Relaxed structures: Cu2O

In Cu2O, one Cu atom in 16 was replaced by Na, Rh or Re. All runs used one cell of 24 atoms, in which the atoms and the lattice relaxed.

Cu2O (Pn-3m), relaxed in r2SCAN+SOC:
{"group": "Pn-3m", "origin": 2, "cell": {"a": 4.246}, "sites": [["Cu", "4b", 0, 0, 0], ["O", "2a", 0.25, 0.25, 0.25]]}

Na substituting for Cu in Cu2O (Pn-3m), 1 in 16, relaxed in HSE06:
{"group": "R-3m", "cell": {"a": 12.001, "c": 7.74}, "sites": [["Cu", "9d", 0, 0.5, 0.5], ["Cu", "18g", 0, 0.2535, 0.5], ["Cu", "18h", 0.0837, 0.1674, 0.1489], ["Na", "3b", 0, 0, 0.5], ["O", "6c", 0, 0, 0.2233], ["O", "18h", 0.0046, 0.5023, 0.2578]]}

Na substituting for Cu in Cu2O (Pn-3m), 1 in 16, relaxed in PBEsol:
{"group": "R-3m", "cell": {"a": 11.728, "c": 7.779}, "sites": [["Cu", "9d", 0, 0.5, 0.5], ["Cu", "18g", 0, 0.2604, 0.5], ["Cu", "18h", 0.0834, 0.1667, 0.1454], ["Na", "3b", 0, 0, 0.5], ["O", "6c", 0, 0, 0.2286], ["O", "18h", 0.0052, 0.5026, 0.262]]}

Na substituting for Cu in Cu2O (Pn-3m), 1 in 16, relaxed in r2SCAN:
{"group": "R-3m", "cell": {"a": 11.837, "c": 7.761}, "sites": [["Cu", "9d", 0, 0.5, 0.5], ["Cu", "18g", 0, 0.2576, 0.5], ["Cu", "18h", 0.0835, 0.167, 0.147], ["Na", "3b", 0, 0, 0.5], ["O", "6c", 0, 0, 0.2268], ["O", "18h", 0.0048, 0.5024, 0.2603]]}

Na substituting for Cu in Cu2O (Pn-3m), 1 in 16, relaxed in r2SCAN+SOC:
{"group": "R-3m", "cell": {"a": 11.855, "c": 7.736}, "sites": [["Cu", "9d", 0, 0.5, 0.5], ["Cu", "18g", 0, 0.2573, 0.5], ["Cu", "18h", 0.0835, 0.167, 0.1472], ["Na", "3b", 0, 0, 0.5], ["O", "6c", 0, 0, 0.2262], ["O", "18h", 0.0047, 0.5023, 0.2597]]}

Rh substituting for Cu in Cu2O (Pn-3m), 1 in 16, relaxed in HSE06:
{"group": "R-3m", "cell": {"a": 11.9, "c": 7.706}, "sites": [["Cu", "9d", 0, 0.5, 0.5], ["Cu", "18g", 0, 0.2358, 0.5], ["Cu", "18h", 0.0847, 0.1694, 0.1572], ["O", "6c", 0, 0, 0.234], ["O", "18h", 0.0051, 0.5025, 0.2592], ["Rh", "3b", 0, 0, 0.5]]}

Rh substituting for Cu in Cu2O (Pn-3m), 1 in 16, relaxed in PBEsol:
{"group": "R-3m", "cell": {"a": 11.856, "c": 7.461}, "sites": [["Cu", "9d", 0, 0.5, 0.5], ["Cu", "18g", 0, 0.232, 0.5], ["Cu", "18h", 0.0847, 0.1695, 0.1598], ["O", "6c", 0, 0, 0.2302], ["O", "18h", 0.004, 0.502, 0.256], ["Rh", "3b", 0, 0, 0.5]]}

Rh substituting for Cu in Cu2O (Pn-3m), 1 in 16, relaxed in r2SCAN:
{"group": "R-3m", "cell": {"a": 11.745, "c": 7.725}, "sites": [["Cu", "9d", 0, 0.5, 0.5], ["Cu", "18g", 0, 0.2339, 0.5], ["Cu", "18h", 0.0847, 0.1694, 0.1566], ["O", "6c", 0, 0, 0.2354], ["O", "18h", 0.0047, 0.5024, 0.2623], ["Rh", "3b", 0, 0, 0.5]]}

Rh substituting for Cu in Cu2O (Pn-3m), 1 in 16, relaxed in r2SCAN+SOC:
{"group": "R-3m", "cell": {"a": 11.754, "c": 7.716}, "sites": [["Cu", "9d", 0, 0.5, 0.5], ["Cu", "18g", 0, 0.2339, 0.5], ["Cu", "18h", 0.0847, 0.1693, 0.1567], ["O", "6c", 0, 0, 0.235], ["O", "18h", 0.0047, 0.5024, 0.2621], ["Rh", "3b", 0, 0, 0.5]]}

Re substituting for Cu in Cu2O (Pn-3m), 1 in 16, relaxed in HSE06:
{"group": "R-3m", "cell": {"a": 12.493, "c": 7.071}, "sites": [["Cu", "9d", 0, 0.5, 0.5], ["Cu", "18g", 0, 0.2421, 0.5], ["Cu", "18h", 0.0862, 0.1723, 0.1845], ["O", "6c", 0, 0, 0.2373], ["O", "18h", 0.0013, 0.5007, 0.759], ["Re", "3b", 0, 0, 0.5]]}

Re substituting for Cu in Cu2O (Pn-3m), 1 in 16, relaxed in PBEsol:
{"group": "R-3m", "cell": {"a": 12.322, "c": 6.934}, "sites": [["Cu", "9d", 0, 0.5, 0.5], ["Cu", "18g", 0, 0.2419, 0.5], ["Cu", "18h", 0.087, 0.1741, 0.2083], ["O", "6c", 0, 0, 0.2268], ["O", "18h", 0.0041, 0.5021, 0.7614], ["Re", "3b", 0, 0, 0.5]]}

Re substituting for Cu in Cu2O (Pn-3m), 1 in 16, relaxed in r2SCAN:
{"group": "R-3m", "cell": {"a": 12.436, "c": 6.919}, "sites": [["Cu", "9d", 0, 0.5, 0.5], ["Cu", "18g", 0, 0.2389, 0.5], ["Cu", "18h", 0.0861, 0.1723, 0.1928], ["O", "6c", 0, 0, 0.2264], ["O", "18h", 0.0022, 0.5011, 0.7629], ["Re", "3b", 0, 0, 0.5]]}

Re substituting for Cu in Cu2O (Pn-3m), 1 in 16, relaxed in r2SCAN+SOC:
{"group": "R-3m", "cell": {"a": 12.429, "c": 6.925}, "sites": [["Cu", "9d", 0, 0.5, 0.5], ["Cu", "18g", 0, 0.2367, 0.5], ["Cu", "18h", 0.0859, 0.1717, 0.1875], ["O", "6c", 0, 0, 0.2253], ["O", "18h", 0.0015, 0.5008, 0.7626], ["Re", "3b", 0, 0, 0.5]]}
